Trigonal KNaPb2Br6 from first principles

The starting structure is a calculated one from the Alexandria database (agm004955964).

Method
The geometry is from r2SCAN (our DFT code, 500 eV cutoff) under symmetry constraints. Single-point runs followed with the hybrid HSE06 (our DFT code). Values from PBEsol (our DFT code) follow a separate relaxation.

Computing times, on virtual CPUs of a shared AMD EPYC server
Method | k-points | One run
r2SCAN (our DFT code) | 4×4×4 | 69 s on 1 CPU
PBEsol (our DFT code) | 4×4×4 | 44 s on 1 CPU
r2SCAN+rVV10 (our DFT code) | 4×4×4 | 47 s on 1 CPU
LC-ωPBE (VASP) | 2×2×2 | not given
HSE06 (our DFT code) | 2×2×2 | 47 s on 1 CPU
One run is the wall time to compute the 10-atom cell from scratch, at fixed geometry with those k-points, plus any analysis of its bands, orbitals and charges, which differs between methods.

Spin-orbit coupling is left out of the properties listed below, though the crystal holds Pb. The formation energy's elemental references include the Br2 molecule.

Structure
{"space_group": "R3 (No. 146, hexagonal axes)", "abc_angstrom": [7.791, 7.791, 20.594], "angles": [90, 90, 120], "sites": [["Na", "3a", 0, 0, 0.4895], ["K", "3a", 0, 0, 0.9997], ["Br", "9b", 0.3545, 0.0219, 0.2208], ["Br", "9b", 0.0272, 0.6316, 0.0566], ["Pb", "3a", 0, 0, 0.291], ["Pb", "3a", 0, 0, 0.7971]]}

Stability
At 0 K, r2SCAN finds no imaginary vibration at the zone centre.

Properties
Property | Method and value
Band gap (eV) | r2SCAN gives 3.15, HSE06 gives 3.48, PBEsol gives 2.61
Formation energy (eV/atom) | r2SCAN gives −1.499, PBEsol gives −1.320
Volume per atom (Å³) | r2SCAN gives 36.08, PBEsol gives 35.19
Mean static permittivity | r2SCAN gives 18.5, PBEsol gives 15.9
Bulk modulus (GPa) | PBEsol gives 20

In r2SCAN the gap is nearly direct; the valence edge is mainly Br p and Pb s; the conduction edge is mainly Pb p. LC-ωPBE typically makes a semiconductor's gap 4.5 eV too wide. The hybrid LC-ωPBE in the program VASP disagrees on the band gap, giving 7.91 eV.